Computed properties of CsRbPdH4 (Pmmm)

CsRbPdH4 was built from Cs2PdF4 (P4/mmm) by replacing 50% of the Cs by Rb in an ordered pattern, then replacing F by H.

Method
The DFT code relaxed the cell in HSE06, with the DFT code's soft PAW datasets, plane waves to 420 eV, Gaussian smearing of 0.02 eV. A copy was also relaxed with r2SCAN, r2SCAN+SOC and the machine-learned potential SevenNet-l3i5.

Computing times, on virtual CPUs of a shared AMD EPYC server
Method | k-points | One run
HSE06 | 4×4×7 | 49 s on 2 CPUs
r2SCAN | 4×4×7 | 36 s on 1 CPU
r2SCAN+SOC | 4×4×7 | 58 s on 1 CPU
LC-ωPBE | 3×3×4 | 54 s on 1 CPU
SevenNet-l3i5 | n/a | under 1 s on 1 CPU
One run is the wall time to compute the 7-atom cell from scratch, at fixed geometry with those k-points, plus any analysis of its bands, orbitals and charges, which differs between methods. Semilocal runs correct the energies, forces and stresses of LC-ωPBE for a coarse k-mesh, and a single run's time leaves them out.

Structure
The crystal is orthorhombic (Pmmm). Its primitive cell in extended XYZ format, in Å:
7
Lattice="6.4009 0 0 0 5.9445 0 0 0 4.2467" pbc="T T T"
H 1.169 1.168 0
H 5.232 4.776 0
H 5.232 1.168 0
H 1.169 4.776 0
Pd 0 0 0
Rb 0 2.972 2.123
Cs 3.2 0 2.123

Cs has 8 H at 3.16 Å; Rb has 8 H at 3.02 Å.

Stability
At 0 K, HSE06 finds no imaginary vibration at the zone centre.

Properties
Property | HSE06 | r2SCAN | r2SCAN+SOC | SevenNet-l3i5
Band gap (eV) | 2.91 | 2.14 | 2.11 | n/a
Formation energy (eV/atom) | −0.335 | −0.332 | −0.332 | −0.265
Volume per atom (Å³) | 23.08 | 22.65 | 22.64 | 24.04
Bulk modulus (GPa) | n/a | n/a | n/a | 14
Harmonic-mean electron mass (m_e) | n/a | 0.357 | 0.357 | n/a
Shear modulus (GPa) | n/a | n/a | n/a | 7

In HSE06 the gap is direct. LC-ωPBE typically makes a semiconductor's gap 4.5 eV too wide. The hybrid LC-ωPBE in a DFT program disagrees on the band gap, giving 7.81 eV.